Relaxed structures: RbCdInBr6

In RbCdInBr6, a fraction x of the Br atoms was replaced by I. Every composition used one cell of 9 atoms with 6 of these sites, and the atoms and the lattice relaxed.

RbCdInBr6 (P312), relaxed in PBEsol (VASP):
{"group": "P312", "cell": {"a": 7.022, "c": 7.604}, "sites": [["Br", "6l", 0.3724, 0.0081, 0.7063], ["Cd", "1d", "1/3", "2/3", 0.5], ["In", "1f", "2/3", "1/3", 0.5], ["Rb", "1a", 0, 0, 0]]}

RbCdInBr6 (P312), relaxed in HSE06 (VASP):
{"group": "P312", "cell": {"a": 7.113, "c": 7.722}, "sites": [["Br", "6l", 0.3752, 0.0104, 0.7029], ["Cd", "1d", "1/3", "2/3", 0.5], ["In", "1f", "2/3", "1/3", 0.5], ["Rb", "1a", 0, 0, 0]]}

RbCdInBr6 (P312), relaxed in LDA (SIESTA) (doubtful: it relaxed to a cell whose proportions differ from the given one's by over 8%):
{"group": "P312", "cell": {"a": 7.012, "c": 6.659}, "sites": [["Br", "6l", 0.3947, 0.0046, 0.743], ["Cd", "1d", "1/3", "2/3", 0.5], ["In", "1f", "2/3", "1/3", 0.5], ["Rb", "1a", 0, 0, 0]]}

RbCdInIBr5 (P1), relaxed in PBEsol (VASP):
9
Lattice="6.9213 0.0126 -0.7384 -3.45 6.2227 0.3527 -0.7918 -0.02 7.8599" pbc="T T T"
Rb 2.828 6.221 -0.11
Br 4.276 3.804 1.782
Br 3.805 0.037 1.861
Br 0.862 2.357 2.165
In 3.164 2.068 3.518
Cd -0.295 4.169 3.93
Br 2.174 4.009 5.128
I 2.221 0.055 5.369
Br -1.394 2.154 5.516

RbCdInIBr5 (P1), relaxed in HSE06 (VASP):
9
Lattice="7.0344 0.0146 -0.6919 -3.5049 6.3041 0.3296 -0.7379 -0.02 7.9923" pbc="T T T"
Rb 2.922 6.304 -0.11
Br 4.373 3.855 1.886
Br 3.922 0.059 1.963
Br 0.936 2.37 2.239
In 3.242 2.1 3.609
Cd -0.275 4.218 3.977
Br 2.202 4.024 5.218
I 2.319 0.063 5.456
Br -1.441 2.216 5.589

RbCdInI4Br2 (C2), relaxed in PBEsol (VASP):
{"group": "C2", "cell": {"a": 7.185, "b": 13.015, "c": 7.968, "beta": 94.72}, "sites": [["Br", "4c", 0.1696, 0.1793, 0.3135], ["Cd", "2b", 0, 0.3313, 0.5], ["I", "4c", 0.119, 0.4995, 0.2827], ["I", "4c", 0.1562, 0.8116, 0.2789], ["In", "2b", 0, 0.662, 0.5], ["Rb", "2a", 0, 0.026, 0]]}

RbCdInI4Br2 (C2), relaxed in LDA (SIESTA) (doubtful: it relaxed to a cell whose proportions differ from the given one's by over 8%):
{"group": "C2", "cell": {"a": 7.145, "b": 12.972, "c": 7.111, "beta": 94.46}, "sites": [["Br", "4c", 0.1797, 0.1919, 0.2826], ["Cd", "2b", 0, 0.3311, 0.5], ["I", "4c", 0.1168, 0.4982, 0.2638], ["I", "4c", 0.1728, 0.8015, 0.2402], ["In", "2b", 0, 0.6643, 0.5], ["Rb", "2a", 0, 0.0211, 0]]}

RbCdInI5Br (P1), relaxed in PBEsol (VASP):
9
Lattice="7.3738 0.1044 -0.1177 -3.5965 6.4535 -0.1152 -0.1261 -0.2151 8.0225" pbc="T T T"
Rb 0.095 0.165 0.225
I 4.997 3.914 2.037
I 0.871 6.35 2.032
Br 1.394 2.35 2.369
In 3.638 2.086 3.874
Cd -0.035 4.215 3.903
I 2.426 4.143 5.529
I 2.529 0.014 5.606
I -1.31 2.134 5.585

RbCdInI5Br (P1), relaxed in HSE06 (VASP):
9
Lattice="7.493 0.0871 -0.1214 -3.6711 6.5593 -0.1108 -0.1292 -0.2107 8.1802" pbc="T T T"
Rb 0.101 0.171 0.202
I 5.054 3.969 2.125
I 0.88 6.473 2.119
Br 1.424 2.367 2.447
In 3.684 2.111 3.947
Cd -0.04 4.276 3.973
I 2.442 4.157 5.615
I 2.606 0.016 5.687
I -1.381 2.201 5.678

RbCdInI6 (P312), relaxed in PBEsol (VASP):
{"group": "P312", "cell": {"a": 7.528, "c": 8.177}, "sites": [["Cd", "1d", "1/3", "2/3", 0.5], ["I", "6l", 0.3665, 0.0048, 0.7075], ["In", "1f", "2/3", "1/3", 0.5], ["Rb", "1a", 0, 0, 0]]}

RbCdInI6 (P312), relaxed in HSE06 (VASP):
{"group": "P312", "cell": {"a": 7.652, "c": 8.308}, "sites": [["Cd", "1d", "1/3", "2/3", 0.5], ["I", "6l", 0.3705, 0.0073, 0.7044], ["In", "1f", "2/3", "1/3", 0.5], ["Rb", "1a", 0, 0, 0]]}
